Relaxed structures: Hf2ZnN

In Hf2ZnN, every Zn atom was replaced by Mg, Mn or Co. Each began in the structure of Hf2ZnN, and the atoms and the lattice relaxed within its symmetry.

Hf2ZnN (Cmcm), relaxed in HSE06:
{"group": "Cmcm", "cell": {"a": 3.236, "b": 17.062, "c": 4.391}, "sites": [["Hf", "4c", 0, 0.1088, 0.75], ["Hf", "4c", 0, 0.2906, 0.75], ["N", "4c", 0, 0.3013, 0.25], ["Zn", "4c", 0, 0.4612, 0.75]]}

Hf2MgN (Cmcm), relaxed in PBEsol:
{"group": "Cmcm", "cell": {"a": 3.202, "b": 18.222, "c": 4.523}, "sites": [["Hf", "4c", 0, 0.1219, 0.75], ["Hf", "4c", 0, 0.2892, 0.75], ["Mg", "4c", 0, 0.4582, 0.75], ["N", "4c", 0, 0.2963, 0.25]]}

Hf2MgN (Cmcm), relaxed in HSE06:
{"group": "Cmcm", "cell": {"a": 3.227, "b": 18.341, "c": 4.544}, "sites": [["Hf", "4c", 0, 0.1221, 0.75], ["Hf", "4c", 0, 0.289, 0.75], ["Mg", "4c", 0, 0.4589, 0.75], ["N", "4c", 0, 0.2962, 0.25]]}

Hf2MnN (Cmcm), spin-polarized, unstable to distortion according to a learned potential, relaxed in PBEsol:
{"group": "Cmcm", "cell": {"a": 3.114, "b": 16.734, "c": 4.473}, "sites": [["Hf", "4c", 0, 0.1035, 0.75], ["Hf", "4c", 0, 0.2928, 0.75], ["Mn", "4c", 0, 0.4615, 0.75], ["N", "4c", 0, 0.2997, 0.25]]}

Hf2MnN (Cmcm), spin-polarized, unstable to distortion according to a learned potential, relaxed in HSE06:
{"group": "Cmcm", "cell": {"a": 3.164, "b": 17.518, "c": 4.552}, "sites": [["Hf", "4c", 0, 0.1112, 0.75], ["Hf", "4c", 0, 0.2902, 0.75], ["Mn", "4c", 0, 0.4602, 0.75], ["N", "4c", 0, 0.2982, 0.25]]}

Hf2CoN (Cmcm), relaxed in PBEsol:
{"group": "Cmcm", "cell": {"a": 3.115, "b": 15.664, "c": 4.439}, "sites": [["Co", "4c", 0, 0.4583, 0.75], ["Hf", "4c", 0, 0.0895, 0.75], ["Hf", "4c", 0, 0.2978, 0.75], ["N", "4c", 0, 0.302, 0.25]]}

Hf2CoN (Cmcm), relaxed in HSE06:
{"group": "Cmcm", "cell": {"a": 3.115, "b": 15.758, "c": 4.479}, "sites": [["Co", "4c", 0, 0.4571, 0.75], ["Hf", "4c", 0, 0.0881, 0.75], ["Hf", "4c", 0, 0.299, 0.75], ["N", "4c", 0, 0.3009, 0.25]]}

Hf2MgN (Cmcm), held on the lattice of Hf2ZnN, relaxed in r2SCAN:
{"group": "Cmcm", "cell": {"a": 3.223, "b": 16.976, "c": 4.375}, "sites": [["Hf", "4c", 0, 0.1141, 0.75], ["Hf", "4c", 0, 0.2907, 0.75], ["Mg", "4c", 0, 0.46, 0.75], ["N", "4c", 0, 0.2985, 0.25]]}

Hf2MgN (Cmcm), held on the lattice of Hf2ZnN, relaxed in PBEsol:
{"group": "Cmcm", "cell": {"a": 3.196, "b": 16.837, "c": 4.365}, "sites": [["Hf", "4c", 0, 0.1141, 0.75], ["Hf", "4c", 0, 0.2905, 0.75], ["Mg", "4c", 0, 0.4596, 0.75], ["N", "4c", 0, 0.2989, 0.25]]}

Hf2MgN (Cmcm), held on the lattice of Hf2ZnN, relaxed in HSE06:
{"group": "Cmcm", "cell": {"a": 3.236, "b": 17.064, "c": 4.391}, "sites": [["Hf", "4c", 0, 0.1149, 0.75], ["Hf", "4c", 0, 0.2901, 0.75], ["Mg", "4c", 0, 0.4601, 0.75], ["N", "4c", 0, 0.2984, 0.25]]}
